Magnetic moments of La2CoNi2 (Cmce)

The starting structure is that of Nd2Co3 (Cmce), with the Co on one of its sites replaced by Ni, and Nd replaced by La.

VASP relaxed the atoms and the lattice in PBE, with PBE PAW potentials (Co, Ni_pv, La), a 520 eV cutoff, Gaussian smearing of 0.1 eV and 6×6×4 k-points along the computed cell's own vectors. The spins are collinear and spin–orbit coupling is left out, so no moment has an orbital part. An atom's moment is the part within a sphere round it, so the atoms' moments needn't add up to the cell's.

Computing times, on virtual CPUs of a shared Intel Xeon server
Method | k-points | Work | Runs | Total CPU time
PBE (VASP) | 6×6×4 | 1 cell of 10 atoms, relaxed | 6 | 13 h
A total includes any relaxation, mostly from another method's geometry, and further runs for band edges, spin states, other properties or references, whose cells and meshes can differ.

The PBE formation energy is against the pure elements, each relaxed by the same method, and has no fitted corrections. In a test on known compounds, such values lay typically 0.05 eV per atom from measured enthalpies, and over 0.18 in one case of ten. It doesn't show whether the crystal is stable against other compounds.

Property | Method and value
Net spin moment of the 10-atom cell | PBE gives 0.00 μB
Formation energy | PBE gives −0.242 eV/atom
Volume | PBE gives 19.00 Å³ per atom

In PBE the state given has no atom with a moment of 0.1 μB or more, and no gap or one of under 0.1 eV. Its spins started with sizes of 2.5 μB on Co and 1.5 μB on Ni. The crystal was first relaxed from a start with parallel spins, and two other patterns of signs were then tried at that geometry. Both ended with much the same moments as the first. An order that wasn't tried may lie lower. The relaxation kept the symmetry of the atoms and their starting spins. Any distortions of under 0.02 Å were then averaged out.

The crystal is orthorhombic, Cmce (No. 64), with a = 4.896 Å, b = 9.834 Å, c = 7.890 Å. These and the sites are of the conventional cell, and the computed one has 10 atoms.

Element | Site | Position | Spin moment in PBE (μB)
Co | 4a | 0, 0, 0 | 0.00
Ni | 8e | 1/4, 0.0916, 1/4 | 0.00
La | 8f | 0, 0.3480, 0.0914 | 0.00